Computed properties of Y2AgAu3In2 (P-4m2)

This crystal was modelled from SmAg2In (Fm-3m) by replacing Sm by Y, then replacing 75% of the Ag by Au in an ordered pattern.

How was it computed?
Structure relaxed by r2SCAN in our DFT code. Relaxed separately: PBEsol (our DFT code), the machine-learned potential PET-MAD-S 1.6 and TM (VASP).

Computing times, on virtual CPUs of a shared AMD EPYC server
Method | k-points | One run
r2SCAN (our DFT code) | 10×10×7 | 2.6 min on 1 CPU
PBEsol (our DFT code) | 10×10×7 | 98 s on 1 CPU
r2SCAN+rVV10 (VASP) | 10×10×7 | not given
TM (VASP) | 10×10×7 | not given
HSE06 (our DFT code) | 8×8×6 | 63 s on 12 CPUs
PET-MAD-S 1.6 | n/a | under 1 s on 1 CPU
One run is the wall time to compute the 8-atom cell from scratch, at fixed geometry with those k-points, plus any analysis of its bands, orbitals and charges, which differs between methods.

TM is Tao and Mo's meta-GGA, which comes from an expansion of the density matrix. The density of states is a broadened average over interpolated bands, and can be 20% or more from the value at the Fermi level itself.

What does the calculation predict?
Property | r2SCAN | PBEsol | PET-MAD-S 1.6 | TM
Formation energy (eV/atom) | −0.699 | −0.666 | −0.683 | −0.624
Volume per atom (Å³) | 20.98 | 20.38 | 21.14 | 20.49
Bulk modulus (GPa) | n/a | 102 | 78 | n/a
Density of states within 0.4 eV of E_F (states/eV per atom) | 0.37 | 0.38 | n/a | 0.38
Shear modulus (GPa) | n/a | 26 | 17 | n/a
Debye temperature from elasticity (K) | n/a | 187 | 152 | n/a

It has no band gap in r2SCAN, and the states at the Fermi level are mainly Y d and In p. It has none in HSE06 either.

What is known of its stability?
At 0 K, r2SCAN finds no imaginary vibration at the zone centre. Its r2SCAN energy of mixing from YAg2In and YAu2In in the Fm-3m structure is −7 meV/atom.

Where are the atoms?
Tetragonal, P-4m2 (No. 115), with a = 4.923 Å, c = 6.924 Å
Au 1b (1/2, 1/2, 0), 1d (0, 0, 1/2), 1c (1/2, 1/2, 1/2)
Ag 1a (0, 0, 0)
In 2g (1/2, 0, 0.246)
Y 2g (0, 1/2, 0.256)